Relaxed structures: ZrSn2S4Se2

Biaxial strain was applied to ZrSn2S4Se2 in the (010) plane. Positive strain is tensile. Indices refer to the conventional cell of the ordered crystal (Cm). The atoms and the rest of the lattice relaxed, so that the only stress is the imposed one.

ZrSn2S4Se2 (Cm), relaxed in r2SCAN+D3(BJ) (our DFT code):
{"group": "Cm", "cell": {"a": 13.652, "b": 3.717, "c": 8.958, "beta": 105.4}, "sites": [["S", "2a", 0.032, 0, 0.307], ["S", "2a", 0.1303, 0.5, 0.0336], ["S", "2a", 0.3021, 0, 0.3579], ["S", "2a", 0.3617, 0, 0.9665], ["Se", "2a", 0.1942, 0.5, 0.6385], ["Se", "2a", 0.4809, 0.5, 0.6967], ["Sn", "2a", 0.1678, 0.5, 0.3267], ["Sn", "2a", 0.338, 0, 0.659], ["Zr", "2a", 0.4931, 0.5, 0.0142]]}

ZrSn2S4Se2 (Cm), relaxed in rVV10 (our DFT code):
{"group": "Cm", "cell": {"a": 13.494, "b": 3.788, "c": 9.036, "beta": 103.69}, "sites": [["S", "2a", 0.0284, 0, 0.3088], ["S", "2a", 0.129, 0.5, 0.0309], ["S", "2a", 0.307, 0, 0.3528], ["S", "2a", 0.3582, 0, 0.9708], ["Se", "2a", 0.1924, 0.5, 0.6393], ["Se", "2a", 0.488, 0.5, 0.7015], ["Sn", "2a", 0.1685, 0.5, 0.3225], ["Sn", "2a", 0.3405, 0, 0.6538], ["Zr", "2a", 0.4882, 0.5, 0.0195]]}

ZrSn2S4Se2 (Cm), relaxed in HSE06+D3(BJ) (our DFT code):
{"group": "Cm", "cell": {"a": 13.204, "b": 3.675, "c": 8.745, "beta": 104.05}, "sites": [["S", "2a", 0.0293, 0, 0.3102], ["S", "2a", 0.1329, 0.5, 0.0298], ["S", "2a", 0.305, 0, 0.3552], ["S", "2a", 0.3576, 0, 0.9698], ["Se", "2a", 0.1919, 0.5, 0.6414], ["Se", "2a", 0.4845, 0.5, 0.6944], ["Sn", "2a", 0.168, 0.5, 0.3261], ["Sn", "2a", 0.3384, 0, 0.6591], ["Zr", "2a", 0.4924, 0.5, 0.0139]]}

ZrSn2S4Se2 (Cm), relaxed in LDA (CP2K):
{"group": "Cm", "cell": {"a": 13.082, "b": 3.677, "c": 8.779, "beta": 103.94}, "sites": [["S", "2a", 0.0272, 0, 0.3102], ["S", "2a", 0.1307, 0.5, 0.0298], ["S", "2a", 0.3076, 0, 0.3531], ["S", "2a", 0.3554, 0, 0.9699], ["Se", "2a", 0.1923, 0.5, 0.6394], ["Se", "2a", 0.489, 0.5, 0.7005], ["Sn", "2a", 0.168, 0.5, 0.3235], ["Sn", "2a", 0.3409, 0, 0.6558], ["Zr", "2a", 0.489, 0.5, 0.0178]]}

ZrSn2S4Se2 (Cm), -0.75% biaxial strain in the (010) plane, relaxed in r2SCAN+D3(BJ) (our DFT code):
{"group": "Cm", "cell": {"a": 13.55, "b": 3.726, "c": 8.89, "beta": 105.4}, "sites": [["S", "2a", 0.0316, 0, 0.3081], ["S", "2a", 0.1304, 0.5, 0.0322], ["S", "2a", 0.303, 0, 0.3571], ["S", "2a", 0.3604, 0, 0.9674], ["Se", "2a", 0.1938, 0.5, 0.639], ["Se", "2a", 0.4818, 0.5, 0.6962], ["Sn", "2a", 0.1682, 0.5, 0.3263], ["Sn", "2a", 0.3383, 0, 0.6593], ["Zr", "2a", 0.4925, 0.5, 0.0143]]}

ZrSn2S4Se2 (Cm), -0.75% biaxial strain in the (010) plane, relaxed in rVV10 (our DFT code):
{"group": "Cm", "cell": {"a": 13.392, "b": 3.8, "c": 8.967, "beta": 103.69}, "sites": [["S", "2a", 0.028, 0, 0.3097], ["S", "2a", 0.129, 0.5, 0.0295], ["S", "2a", 0.308, 0, 0.352], ["S", "2a", 0.3567, 0, 0.9714], ["Se", "2a", 0.1919, 0.5, 0.6398], ["Se", "2a", 0.489, 0.5, 0.7011], ["Sn", "2a", 0.169, 0.5, 0.3223], ["Sn", "2a", 0.3409, 0, 0.6546], ["Zr", "2a", 0.4875, 0.5, 0.0195]]}

ZrSn2S4Se2 (Cm), -0.75% biaxial strain in the (010) plane, relaxed in HSE06+D3(BJ) (our DFT code):
{"group": "Cm", "cell": {"a": 13.106, "b": 3.685, "c": 8.678, "beta": 104.05}, "sites": [["S", "2a", 0.0289, 0, 0.3112], ["S", "2a", 0.133, 0.5, 0.0283], ["S", "2a", 0.3059, 0, 0.3544], ["S", "2a", 0.3566, 0, 0.971], ["Se", "2a", 0.1914, 0.5, 0.642], ["Se", "2a", 0.4853, 0.5, 0.6937], ["Sn", "2a", 0.1683, 0.5, 0.3258], ["Sn", "2a", 0.3387, 0, 0.6596], ["Zr", "2a", 0.4919, 0.5, 0.014]]}

ZrSn2S4Se2 (Cm), -0.75% biaxial strain in the (010) plane, relaxed in LDA (CP2K):
{"group": "Cm", "cell": {"a": 12.981, "b": 3.688, "c": 8.714, "beta": 103.94}, "sites": [["S", "2a", 0.0267, 0, 0.3111], ["S", "2a", 0.1308, 0.5, 0.0284], ["S", "2a", 0.3086, 0, 0.3523], ["S", "2a", 0.3541, 0, 0.9709], ["Se", "2a", 0.1918, 0.5, 0.6399], ["Se", "2a", 0.49, 0.5, 0.7], ["Sn", "2a", 0.1684, 0.5, 0.3232], ["Sn", "2a", 0.3413, 0, 0.6564], ["Zr", "2a", 0.4884, 0.5, 0.0177]]}

ZrSn2S4Se2 (Cm), +0.75% biaxial strain in the (010) plane, relaxed in r2SCAN+D3(BJ) (our DFT code):
{"group": "Cm", "cell": {"a": 13.754, "b": 3.708, "c": 9.024, "beta": 105.4}, "sites": [["S", "2a", 0.0325, 0, 0.306], ["S", "2a", 0.1301, 0.5, 0.0349], ["S", "2a", 0.3011, 0, 0.3587], ["S", "2a", 0.3629, 0, 0.9655], ["Se", "2a", 0.1946, 0.5, 0.6381], ["Se", "2a", 0.4799, 0.5, 0.6971], ["Sn", "2a", 0.1675, 0.5, 0.327], ["Sn", "2a", 0.3377, 0, 0.6587], ["Zr", "2a", 0.4937, 0.5, 0.0141]]}

ZrSn2S4Se2 (Cm), +0.75% biaxial strain in the (010) plane, relaxed in rVV10 (our DFT code):
{"group": "Cm", "cell": {"a": 13.595, "b": 3.778, "c": 9.102, "beta": 103.69}, "sites": [["S", "2a", 0.0288, 0, 0.308], ["S", "2a", 0.129, 0.5, 0.0322], ["S", "2a", 0.3061, 0, 0.3535], ["S", "2a", 0.3596, 0, 0.9704], ["Se", "2a", 0.1928, 0.5, 0.6389], ["Se", "2a", 0.4869, 0.5, 0.7018], ["Sn", "2a", 0.168, 0.5, 0.3227], ["Sn", "2a", 0.3401, 0, 0.653], ["Zr", "2a", 0.4888, 0.5, 0.0195]]}

ZrSn2S4Se2 (Cm), +0.75% biaxial strain in the (010) plane, relaxed in HSE06+D3(BJ) (our DFT code):
{"group": "Cm", "cell": {"a": 13.304, "b": 3.666, "c": 8.809, "beta": 104.05}, "sites": [["S", "2a", 0.0298, 0, 0.3092], ["S", "2a", 0.1327, 0.5, 0.0312], ["S", "2a", 0.304, 0, 0.3559], ["S", "2a", 0.3589, 0, 0.9688], ["Se", "2a", 0.1923, 0.5, 0.6409], ["Se", "2a", 0.4836, 0.5, 0.6949], ["Sn", "2a", 0.1676, 0.5, 0.3265], ["Sn", "2a", 0.3382, 0, 0.6588], ["Zr", "2a", 0.4929, 0.5, 0.0138]]}

ZrSn2S4Se2 (Cm), +0.75% biaxial strain in the (010) plane, relaxed in LDA (CP2K):
{"group": "Cm", "cell": {"a": 13.177, "b": 3.668, "c": 8.846, "beta": 103.94}, "sites": [["S", "2a", 0.0278, 0, 0.3093], ["S", "2a", 0.1306, 0.5, 0.0313], ["S", "2a", 0.3067, 0, 0.3539], ["S", "2a", 0.3567, 0, 0.9688], ["Se", "2a", 0.1926, 0.5, 0.6385], ["Se", "2a", 0.4878, 0.5, 0.7011], ["Sn", "2a", 0.1678, 0.5, 0.3239], ["Sn", "2a", 0.3405, 0, 0.6551], ["Zr", "2a", 0.4895, 0.5, 0.018]]}

ZrSn2S4Se2 (Cm), +1.5% biaxial strain in the (010) plane, relaxed in r2SCAN+D3(BJ) (our DFT code):
{"group": "Cm", "cell": {"a": 13.857, "b": 3.701, "c": 9.091, "beta": 105.4}, "sites": [["S", "2a", 0.0331, 0, 0.3051], ["S", "2a", 0.1298, 0.5, 0.0363], ["S", "2a", 0.3002, 0, 0.3595], ["S", "2a", 0.3641, 0, 0.9646], ["Se", "2a", 0.1952, 0.5, 0.6374], ["Se", "2a", 0.4789, 0.5, 0.6976], ["Sn", "2a", 0.1672, 0.5, 0.3273], ["Sn", "2a", 0.3374, 0, 0.6581], ["Zr", "2a", 0.494, 0.5, 0.014]]}

ZrSn2S4Se2 (Cm), +1.5% biaxial strain in the (010) plane, relaxed in rVV10 (our DFT code):
{"group": "Cm", "cell": {"a": 13.696, "b": 3.768, "c": 9.17, "beta": 103.69}, "sites": [["S", "2a", 0.0293, 0, 0.3072], ["S", "2a", 0.1289, 0.5, 0.0335], ["S", "2a", 0.3052, 0, 0.3542], ["S", "2a", 0.3611, 0, 0.9702], ["Se", "2a", 0.1932, 0.5, 0.6383], ["Se", "2a", 0.4857, 0.5, 0.7023], ["Sn", "2a", 0.1676, 0.5, 0.3227], ["Sn", "2a", 0.3396, 0, 0.6521], ["Zr", "2a", 0.4894, 0.5, 0.0195]]}

ZrSn2S4Se2 (Cm), +1.5% biaxial strain in the (010) plane, relaxed in HSE06+D3(BJ) (our DFT code):
{"group": "Cm", "cell": {"a": 13.403, "b": 3.658, "c": 8.875, "beta": 104.05}, "sites": [["S", "2a", 0.0304, 0, 0.3084], ["S", "2a", 0.1324, 0.5, 0.0326], ["S", "2a", 0.3031, 0, 0.3568], ["S", "2a", 0.36, 0, 0.9679], ["Se", "2a", 0.1929, 0.5, 0.6402], ["Se", "2a", 0.4827, 0.5, 0.6954], ["Sn", "2a", 0.1673, 0.5, 0.3268], ["Sn", "2a", 0.3379, 0, 0.6582], ["Zr", "2a", 0.4933, 0.5, 0.0137]]}

ZrSn2S4Se2 (Cm), +1.5% biaxial strain in the (010) plane, relaxed in LDA (CP2K):
{"group": "Cm", "cell": {"a": 13.275, "b": 3.659, "c": 8.912, "beta": 103.94}, "sites": [["S", "2a", 0.0283, 0, 0.3085], ["S", "2a", 0.1304, 0.5, 0.0327], ["S", "2a", 0.3058, 0, 0.3547], ["S", "2a", 0.3581, 0, 0.968], ["Se", "2a", 0.1931, 0.5, 0.6379], ["Se", "2a", 0.4867, 0.5, 0.7017], ["Sn", "2a", 0.1674, 0.5, 0.3242], ["Sn", "2a", 0.34, 0, 0.6543], ["Zr", "2a", 0.4901, 0.5, 0.0182]]}

ZrSn2S4Se2 (Cm), +1.5% biaxial strain in the (010) plane, other dimensions held, relaxed in r2SCAN+D3(BJ) (our DFT code):
{"group": "Cm", "cell": {"a": 13.857, "b": 3.716, "c": 9.091, "beta": 105.4}, "sites": [["S", "2a", 0.0333, 0, 0.305], ["S", "2a", 0.1295, 0.5, 0.0364], ["S", "2a", 0.3001, 0, 0.3596], ["S", "2a", 0.3643, 0, 0.9645], ["Se", "2a", 0.1954, 0.5, 0.6372], ["Se", "2a", 0.4787, 0.5, 0.6977], ["Sn", "2a", 0.1673, 0.5, 0.3272], ["Sn", "2a", 0.3374, 0, 0.6581], ["Zr", "2a", 0.4939, 0.5, 0.0142]]}

ZrSn2S4Se2 (Cm), +1.5% biaxial strain in the (010) plane, other dimensions held, relaxed in rVV10 (our DFT code):
{"group": "Cm", "cell": {"a": 13.696, "b": 3.788, "c": 9.17, "beta": 103.69}, "sites": [["S", "2a", 0.0296, 0, 0.307], ["S", "2a", 0.1286, 0.5, 0.0336], ["S", "2a", 0.305, 0, 0.3544], ["S", "2a", 0.3614, 0, 0.9701], ["Se", "2a", 0.1933, 0.5, 0.6381], ["Se", "2a", 0.4855, 0.5, 0.7023], ["Sn", "2a", 0.1678, 0.5, 0.3226], ["Sn", "2a", 0.3396, 0, 0.6523], ["Zr", "2a", 0.4892, 0.5, 0.0197]]}

ZrSn2S4Se2 (Cm), +1.5% biaxial strain in the (010) plane, other dimensions held, relaxed in HSE06+D3(BJ) (our DFT code):
{"group": "Cm", "cell": {"a": 13.403, "b": 3.675, "c": 8.875, "beta": 104.05}, "sites": [["S", "2a", 0.0306, 0, 0.3083], ["S", "2a", 0.1321, 0.5, 0.0326], ["S", "2a", 0.303, 0, 0.3568], ["S", "2a", 0.3602, 0, 0.9678], ["Se", "2a", 0.193, 0.5, 0.64], ["Se", "2a", 0.4824, 0.5, 0.6955], ["Sn", "2a", 0.1675, 0.5, 0.3267], ["Sn", "2a", 0.3379, 0, 0.6582], ["Zr", "2a", 0.4932, 0.5, 0.0139]]}

ZrSn2S4Se2 (Cm), +1.5% biaxial strain in the (010) plane, other dimensions held, relaxed in LDA (CP2K):
{"group": "Cm", "cell": {"a": 13.275, "b": 3.678, "c": 8.912, "beta": 103.94}, "sites": [["S", "2a", 0.0286, 0, 0.3083], ["S", "2a", 0.1301, 0.5, 0.0328], ["S", "2a", 0.3057, 0, 0.3548], ["S", "2a", 0.3584, 0, 0.968], ["Se", "2a", 0.1932, 0.5, 0.6377], ["Se", "2a", 0.4865, 0.5, 0.7017], ["Sn", "2a", 0.1676, 0.5, 0.3241], ["Sn", "2a", 0.34, 0, 0.6544], ["Zr", "2a", 0.49, 0.5, 0.0183]]}
